Relaxed structures: CuCl

In CuCl, every Cl atom was replaced by Br or I. Each began in the structure of CuCl, and the atoms and the lattice relaxed within its symmetry.

CuCl (P63mc), relaxed in PBEsol (VASP):
{"group": "P6_3mc", "cell": {"a": 3.719, "c": 6.193}, "sites": [["Cl", "2b", "1/3", "2/3", 0.0039], ["Cu", "2b", "1/3", "2/3", 0.3711]]}

CuCl (P63mc), relaxed in PBE+D3(BJ) (CP2K):
{"group": "P6_3mc", "cell": {"a": 3.752, "c": 6.26}, "sites": [["Cl", "2b", "1/3", "2/3", 0.0039], ["Cu", "2b", "1/3", "2/3", 0.3711]]}

CuBr (P63mc), relaxed in PBEsol (VASP):
{"group": "P6_3mc", "cell": {"a": 3.938, "c": 6.499}, "sites": [["Br", "2b", "1/3", "2/3", 0.0018], ["Cu", "2b", "1/3", "2/3", 0.3732]]}

CuBr (P63mc), relaxed in PBE (GPAW):
{"group": "P6_3mc", "cell": {"a": 4.052, "c": 6.666}, "sites": [["Br", "2b", "1/3", "2/3", 0.0012], ["Cu", "2b", "1/3", "2/3", 0.3738]]}

CuBr (P63mc), held on the lattice of CuCl, relaxed in PBEsol (VASP):
{"group": "P6_3mc", "cell": {"a": 3.719, "c": 6.192}, "sites": [["Br", "2b", "1/3", "2/3", 0.0035], ["Cu", "2b", "1/3", "2/3", 0.3715]]}

CuBr (P63mc), held on the lattice of CuCl, relaxed in PBE (GPAW):
{"group": "P6_3mc", "cell": {"a": 3.83, "c": 6.339}, "sites": [["Br", "2b", "1/3", "2/3", 0.0025], ["Cu", "2b", "1/3", "2/3", 0.3725]]}

CuBr (P63mc), held on the lattice of CuCl, relaxed in PBE+D3(BJ) (CP2K):
{"group": "P6_3mc", "cell": {"a": 3.753, "c": 6.259}, "sites": [["Br", "2b", "1/3", "2/3", 0.0037], ["Cu", "2b", "1/3", "2/3", 0.3713]]}
